Relaxed structures: SiSn

In SiSn, every Sn atom was replaced by C or Ge. Each began in the structure of SiSn, and the atoms and the lattice relaxed within its symmetry.

SiC (Cm), relaxed in r2SCAN (VASP):
{"group": "Cm", "cell": {"a": 9.015, "b": 3.021, "c": 9.975, "beta": 93.2}, "sites": [["C", "2a", 0.0646, 0.5, 0.6866], ["C", "2a", 0.0743, 0.5, 0.8426], ["C", "2a", 0.2765, 0, 0.0508], ["C", "2a", 0.4413, 0, 0.1414], ["C", "2a", 0.4901, 0.5, 0.4155], ["C", "2a", 0.4964, 0.5, 0.8992], ["Si", "2a", 0.0547, 0, 0.0849], ["Si", "2a", 0.193, 0, 0.4169], ["Si", "2a", 0.2336, 0.5, 0.5914], ["Si", "2a", 0.2814, 0.5, 0.9366], ["Si", "2a", 0.4174, 0, 0.3256], ["Si", "2a", 0.4768, 0.5, 0.6086]]}

SiC (Cm), relaxed in PBEsol (GPAW):
{"group": "Cm", "cell": {"a": 9.022, "b": 2.991, "c": 9.974, "beta": 93.19}, "sites": [["C", "2a", 0.0023, 0, 0.9], ["C", "2a", 0.0642, 0.5, 0.6892], ["C", "2a", 0.0764, 0.5, 0.8439], ["C", "2a", 0.282, 0, 0.052], ["C", "2a", 0.4409, 0, 0.1405], ["C", "2a", 0.4835, 0.5, 0.419], ["Si", "2a", 0.0603, 0, 0.0877], ["Si", "2a", 0.1862, 0, 0.4077], ["Si", "2a", 0.23, 0.5, 0.5892], ["Si", "2a", 0.2859, 0.5, 0.9353], ["Si", "2a", 0.4151, 0, 0.3242], ["Si", "2a", 0.4732, 0.5, 0.6112]]}

SiGe (Cm), relaxed in r2SCAN (VASP):
{"group": "Cm", "cell": {"a": 10.896, "b": 3.913, "c": 12.969, "beta": 90.27}, "sites": [["Ge", "2a", 0.0327, 0, 0.5919], ["Ge", "2a", 0.0721, 0.5, 0.1579], ["Ge", "2a", 0.0727, 0.5, 0.3463], ["Ge", "2a", 0.2384, 0, 0.9436], ["Ge", "2a", 0.4283, 0, 0.84], ["Ge", "2a", 0.4668, 0.5, 0.0899], ["Si", "2a", 0.0244, 0, 0.9094], ["Si", "2a", 0.2477, 0, 0.5533], ["Si", "2a", 0.254, 0.5, 0.0527], ["Si", "2a", 0.2613, 0.5, 0.4481], ["Si", "2a", 0.4299, 0, 0.6555], ["Si", "2a", 0.4716, 0.5, 0.4114]]}

SiGe (Cm), relaxed in PBEsol (GPAW):
{"group": "Cm", "cell": {"a": 10.91, "b": 3.921, "c": 12.99, "beta": 90.29}, "sites": [["Ge", "2a", 0.0333, 0, 0.5921], ["Ge", "2a", 0.0718, 0.5, 0.158], ["Ge", "2a", 0.0728, 0.5, 0.3466], ["Ge", "2a", 0.2385, 0, 0.9435], ["Ge", "2a", 0.428, 0, 0.8398], ["Ge", "2a", 0.4665, 0.5, 0.0899], ["Si", "2a", 0.0241, 0, 0.9094], ["Si", "2a", 0.2486, 0, 0.553], ["Si", "2a", 0.2533, 0.5, 0.0525], ["Si", "2a", 0.2614, 0.5, 0.4483], ["Si", "2a", 0.4301, 0, 0.6551], ["Si", "2a", 0.4717, 0.5, 0.4117]]}

SiGe (Cm), held on the lattice of SiSn, relaxed in r2SCAN (VASP):
{"group": "Cm", "cell": {"a": 11.697, "b": 4.234, "c": 14.242, "beta": 91.2}, "sites": [["Ge", "2a", 0.0316, 0, 0.5882], ["Ge", "2a", 0.0695, 0.5, 0.3523], ["Ge", "2a", 0.0714, 0.5, 0.152], ["Ge", "2a", 0.2369, 0, 0.9471], ["Ge", "2a", 0.4294, 0, 0.8422], ["Ge", "2a", 0.4691, 0.5, 0.0816], ["Si", "2a", 0.0234, 0, 0.9114], ["Si", "2a", 0.2486, 0, 0.5517], ["Si", "2a", 0.2555, 0.5, 0.048], ["Si", "2a", 0.2622, 0.5, 0.4548], ["Si", "2a", 0.4319, 0, 0.6528], ["Si", "2a", 0.4706, 0.5, 0.418]]}

SiGe (Cm), held on the lattice of SiSn, relaxed in PBEsol (GPAW):
{"group": "Cm", "cell": {"a": 11.646, "b": 4.216, "c": 14.186, "beta": 91.09}, "sites": [["Ge", "2a", 0.0314, 0, 0.5882], ["Ge", "2a", 0.0699, 0.5, 0.3518], ["Ge", "2a", 0.0717, 0.5, 0.1529], ["Ge", "2a", 0.2376, 0, 0.9471], ["Ge", "2a", 0.4291, 0, 0.8419], ["Ge", "2a", 0.4691, 0.5, 0.0823], ["Si", "2a", 0.0233, 0, 0.9114], ["Si", "2a", 0.2487, 0, 0.5513], ["Si", "2a", 0.255, 0.5, 0.0486], ["Si", "2a", 0.262, 0.5, 0.4544], ["Si", "2a", 0.4315, 0, 0.6527], ["Si", "2a", 0.4708, 0.5, 0.4174]]}
